Relaxed structures: Mg5ZnO6

Films of Mg5ZnO6 with (100) faces were cut to different thicknesses. Each has the bulk's composition, and bare surfaces. Indices refer to the conventional cell of the ordered crystal (C2/m). On the cubic axes of the simpler crystal in which Mg and Zn aren't told apart, (100) is of the type {110}. The in-plane lattice was held at the bulk's, and all atoms relaxed.

The (100) surface of Mg5ZnO6 (C2/m), 4.5 Å film, relaxed in PBE (Quantum ESPRESSO):
12
Lattice="3.0194 0 0 0 8.5318 0 0 0 16.1062" pbc="T T F"
O 1.51 2.134 6.587
O 1.51 6.4 6.552
Mg 1.51 0.012 6.659
Mg 1.51 4.257 6.659
O 0 0.052 8.053
Mg 0 2.134 8.053
O 0 4.217 8.053
Zn 0 6.4 8.053
Mg 1.51 0.012 9.447
Mg 1.51 4.257 9.447
O 1.51 2.134 9.52
O 1.51 6.4 9.555

The (100) surface of Mg5ZnO6 (C2/m), 9.0 Å film, relaxed in PBE (Quantum ESPRESSO):
24
Lattice="3.0194 0 0 0 8.5318 0 0 0 20.6272" pbc="T T F"
O 1.51 6.402 6.532
O 1.51 2.134 6.596
Mg 1.51 0.024 6.697
Mg 1.51 4.246 6.692
Zn 0 6.403 7.922
O 0 0.038 8.027
Mg 0 2.134 7.977
O 0 4.232 8.02
O 1.51 2.135 9.572
Mg 1.51 4.28 9.597
O 1.51 6.401 9.604
Mg 1.51 8.522 9.607
Mg 0 2.147 11.02
O 0 4.268 11.024
Mg 0 6.389 11.03
O 0 0.002 11.055
O 1.51 2.099 12.6
O 1.51 6.437 12.607
Mg 1.51 0.003 12.65
Zn 1.51 4.266 12.705
Mg 0 2.113 13.93
Mg 0 6.423 13.935
O 0 0.003 14.031
O 0 4.267 14.095

The (100) surface of Mg5ZnO6 (C2/m), 13.6 Å film, relaxed in PBE (Quantum ESPRESSO):
36
Lattice="3.0194 0 0 0 8.5318 0 0 0 25.1481" pbc="T T F"
O 1.51 6.401 6.532
O 1.51 2.133 6.592
Mg 1.51 0.023 6.693
Mg 1.51 4.244 6.683
Zn 0 6.402 7.929
O 0 0.039 8.027
Mg 0 2.133 7.98
O 0 4.23 8.016
O 1.51 2.135 9.567
Mg 1.51 4.28 9.571
O 1.51 6.401 9.598
Mg 1.51 8.522 9.592
Mg 0 2.142 11.049
O 0 4.269 11.018
O 0 0.001 11.064
Mg 0 6.394 11.064
Mg 1.51 0.003 12.574
O 1.51 2.116 12.568
Zn 1.51 4.269 12.574
O 1.51 6.422 12.58
O 0 0.004 14.084
Mg 0 2.143 14.084
O 0 4.269 14.13
Mg 0 6.396 14.099
O 1.51 2.137 15.55
Mg 1.51 0.015 15.556
Mg 1.51 4.257 15.577
O 1.51 6.403 15.581
O 0 4.308 17.133
O 0 8.499 17.121
Zn 0 2.136 17.219
Mg 0 6.405 17.169
Mg 1.51 4.293 18.465
Mg 1.51 8.515 18.456
O 1.51 2.137 18.616
O 1.51 6.405 18.556
